W3TeO12 (Pmm2)

W3TeO12 was derived from W3MoO12 (Pmm2; itself made from WO3 by substitution) by replacing Mo by Te.

How was it computed?
Structure relaxed by PBEsol in a DFT program. Also run on that structure: the hybrid PBE0. Relaxed separately: the machine-learned potential SevenNet-l3i5.

Computing times, on virtual CPUs of a shared Intel Xeon (Granite Rapids) server
Method | k-points | One run
PBEsol | 6×3×8 | 3.9 min on 1 CPU
r2SCAN | 6×3×8 | 2 min on 1 CPU
PBE0 | 4×2×5 | 5.7 min on 2 CPUs
SevenNet-l3i5 | n/a | 1.2 s on 1 CPU
One run is the wall time to compute the 16-atom cell from scratch, at fixed geometry with those k-points, plus any analysis of its bands, orbitals and charges, which differs between methods.

A machine-learned potential finds that this structure, once disturbed, distorts and gains at least 17 meV per atom. Spin-orbit coupling is left out of the properties listed below, though the crystal holds Te and W.

Where are the atoms?
data_W3TeO12
_symmetry_space_group_name_H-M 'Pmm2'
_symmetry_Int_Tables_number 25
_cell_length_a 5.337
_cell_length_b 10.67
_cell_length_c 3.858
_cell_angle_alpha 90
_cell_angle_beta 90
_cell_angle_gamma 90
loop_
_atom_site_label
_atom_site_fract_x
_atom_site_fract_y
_atom_site_fract_z
O1 0 0 0.4857
O2 0.5 0.2472 0.5055
O3 0.2506 0.1247 0.9968
O4 0 0.5 0.4951
O5 0.2505 0.3742 0.9973
Te1 0 0.5 0.9934
W1 0 0 0.9438
W2 0.5 0.2496 0.0473

Te has 6 O at 1.89 to 1.94 Å; W has 6 O at 1.77 to 2.09 Å.

What does the calculation predict?
Property | Method and value
Band gap (eV) | PBEsol gives 1.42, PBE0 gives 3.43
Formation energy (eV/atom) | PBEsol gives −1.841
Volume per atom (Å³) | PBEsol gives 13.73, SevenNet-l3i5 gives 14.36

In PBEsol the gap is nearly direct; the valence edge is mainly O p.

What is known of its stability?
At 0 K, SevenNet-l3i5 finds it unstable, with imaginary vibration at the zone centre (down to 82i cm⁻¹).